Relaxed structures: Co2Ni2CuRu2

In Co2Ni2CuRu2, every Ni atom was replaced by Ir or Pt. Each began in the structure of Co2Ni2CuRu2, and the atoms and the lattice relaxed within its symmetry.

Co2Ni2CuRu2 (Pm), spin-polarized, relaxed in r2SCAN:
{"group": "Pm", "cell": {"a": 4.474, "b": 2.558, "c": 14.606, "beta": 95.22}, "sites": [["Co", "1a", 0.2853, 0, 0.8591], ["Co", "1a", 0.9959, 0, 0.9954], ["Co", "1b", 0.4884, 0.5, 0.9969], ["Co", "1b", 0.7822, 0.5, 0.8604], ["Cu", "1b", 0.1929, 0.5, 0.1402], ["Cu", "1b", 0.9492, 0.5, 0.2913], ["Ni", "1a", 0.15, 0, 0.4332], ["Ni", "1a", 0.8592, 0, 0.5681], ["Ni", "1b", 0.3604, 0.5, 0.5677], ["Ni", "1b", 0.6486, 0.5, 0.4317], ["Ru", "1a", 0.4486, 0, 0.2899], ["Ru", "1a", 0.5731, 0, 0.7138], ["Ru", "1a", 0.6937, 0, 0.1396], ["Ru", "1b", 0.0725, 0.5, 0.7127]]}

Co2Ir2CuRu2 (Pm), spin-polarized, relaxed in PBEsol:
{"group": "Pm", "cell": {"a": 4.569, "b": 2.641, "c": 14.776, "beta": 95.34}, "sites": [["Co", "1a", 0.2856, 0, 0.8666], ["Co", "1a", 0.9899, 0, 0.9934], ["Co", "1b", 0.4901, 0.5, 0.998], ["Co", "1b", 0.7793, 0.5, 0.8674], ["Cu", "1b", 0.186, 0.5, 0.1321], ["Cu", "1b", 0.9512, 0.5, 0.2771], ["Ir", "1a", 0.1512, 0, 0.4265], ["Ir", "1a", 0.8651, 0, 0.5793], ["Ir", "1b", 0.3649, 0.5, 0.5773], ["Ir", "1b", 0.647, 0.5, 0.421], ["Ru", "1a", 0.4506, 0, 0.2749], ["Ru", "1a", 0.5757, 0, 0.7258], ["Ru", "1a", 0.6868, 0, 0.1334], ["Ru", "1b", 0.0767, 0.5, 0.7271]]}

Co2Pt2CuRu2 (Pm), spin-polarized, relaxed in PBEsol:
{"group": "Pm", "cell": {"a": 4.598, "b": 2.646, "c": 14.965, "beta": 95.28}, "sites": [["Co", "1a", 0.2861, 0, 0.8675], ["Co", "1a", 0.9911, 0, 0.9933], ["Co", "1b", 0.4893, 0.5, 0.9988], ["Co", "1b", 0.7737, 0.5, 0.8687], ["Cu", "1b", 0.1858, 0.5, 0.13], ["Cu", "1b", 0.9557, 0.5, 0.2719], ["Pt", "1a", 0.1552, 0, 0.4204], ["Pt", "1a", 0.8608, 0, 0.5815], ["Pt", "1b", 0.3616, 0.5, 0.5825], ["Pt", "1b", 0.6544, 0.5, 0.4169], ["Ru", "1a", 0.4528, 0, 0.2685], ["Ru", "1a", 0.5736, 0, 0.7337], ["Ru", "1a", 0.6872, 0, 0.1318], ["Ru", "1b", 0.0726, 0.5, 0.7344]]}

Co2Ir2CuRu2 (Pm), held on the lattice of Co2Ni2CuRu2, spin-polarized, relaxed in r2SCAN:
{"group": "Pm", "cell": {"a": 4.474, "b": 2.558, "c": 14.607, "beta": 95.21}, "sites": [["Co", "1a", 0.2857, 0, 0.8672], ["Co", "1a", 0.9987, 0, 0.9954], ["Co", "1b", 0.4809, 0.5, 0.9969], ["Co", "1b", 0.7806, 0.5, 0.8692], ["Cu", "1b", 0.1925, 0.5, 0.1328], ["Cu", "1b", 0.9478, 0.5, 0.2758], ["Ir", "1a", 0.1491, 0, 0.425], ["Ir", "1a", 0.8631, 0, 0.5789], ["Ir", "1b", 0.363, 0.5, 0.5774], ["Ir", "1b", 0.6468, 0.5, 0.4207], ["Ru", "1a", 0.4464, 0, 0.2744], ["Ru", "1a", 0.5747, 0, 0.7266], ["Ru", "1a", 0.6953, 0, 0.1319], ["Ru", "1b", 0.0755, 0.5, 0.7278]]}

Co2Ir2CuRu2 (Pm), held on the lattice of Co2Ni2CuRu2, spin-polarized, relaxed in PBEsol:
{"group": "Pm", "cell": {"a": 4.434, "b": 2.542, "c": 14.377, "beta": 95.15}, "sites": [["Co", "1a", 0.2853, 0, 0.8678], ["Co", "1a", 0.995, 0, 0.9947], ["Co", "1b", 0.4908, 0.5, 0.9974], ["Co", "1b", 0.7823, 0.5, 0.8689], ["Cu", "1b", 0.1925, 0.5, 0.131], ["Cu", "1b", 0.9463, 0.5, 0.2749], ["Ir", "1a", 0.1475, 0, 0.4244], ["Ir", "1a", 0.8631, 0, 0.5795], ["Ir", "1b", 0.3628, 0.5, 0.5775], ["Ir", "1b", 0.6459, 0.5, 0.4207], ["Ru", "1a", 0.4441, 0, 0.2731], ["Ru", "1a", 0.5744, 0, 0.7287], ["Ru", "1a", 0.6948, 0, 0.1315], ["Ru", "1b", 0.0753, 0.5, 0.7297]]}
